ZrTi3Zn2N2 (Pm)

This crystal was derived from Ti2ZnN (R-3m) by replacing 25% of the Ti by Zr in an ordered pattern.

How was it computed?
Structure relaxed by r2SCAN in a DFT program. Relaxed separately: PBEsol and the machine-learned potential PET-OMat-S.

Computing times, on virtual CPUs of a shared AMD EPYC server
Method | k-points | One run
r2SCAN | 12×7×5 | 2.9 min on 1 CPU
PBEsol | 12×7×5 | 92 s on 1 CPU
r2SCAN+rVV10 | 12×7×5 | 73 s on 1 CPU
PET-OMat-S | n/a | under 1 s on 1 CPU
One run is the wall time to compute the 8-atom cell from scratch, at fixed geometry with those k-points, plus any analysis of its bands, orbitals and charges, which differs between methods.

The density of states is a broadened average over interpolated bands, and can be 20% or more from the value at the Fermi level itself.

Where are the atoms?
data_ZrTi3Zn2N2
_symmetry_space_group_name_H-M 'Pm'
_symmetry_Int_Tables_number 6
_cell_length_a 5.309
_cell_length_b 3.085
_cell_length_c 6.937
_cell_angle_alpha 90
_cell_angle_beta 105.44
_cell_angle_gamma 90
loop_
_atom_site_label
_atom_site_fract_x
_atom_site_fract_y
_atom_site_fract_z
N1 0.0048 0.5 0.5067
N2 0.5026 0 0.5114
Zr1 0.7608 0 0.3042
Ti1 0.2834 0.5 0.344
Ti2 0.2208 0 0.6647
Ti3 0.7321 0.5 0.6816
Zn1 0.0429 0 0.0028
Zn2 0.4525 0.5 0.9845

What is known of its stability?
At 0 K, r2SCAN finds no imaginary vibration at the zone centre. Its r2SCAN energy of mixing from Ti2ZnN and Zr2ZnN in the R-3m structure is +21 meV/atom.

What does the calculation predict?
Property | r2SCAN | PBEsol | PET-OMat-S
Formation energy (eV/atom) | −1.107 | −1.103 | −1.033
Volume per atom (Å³) | 13.69 | 13.43 | 13.98
Bulk modulus (GPa) | n/a | 143 | 123
Density of states within 0.4 eV of E_F (states/eV per atom) | 0.50 | 0.55 | n/a
Shear modulus (GPa) | n/a | 70 | 76
Debye temperature from elasticity (K) | n/a | 474 | 494

It has no band gap in r2SCAN, and the states at the Fermi level are mainly Ti d.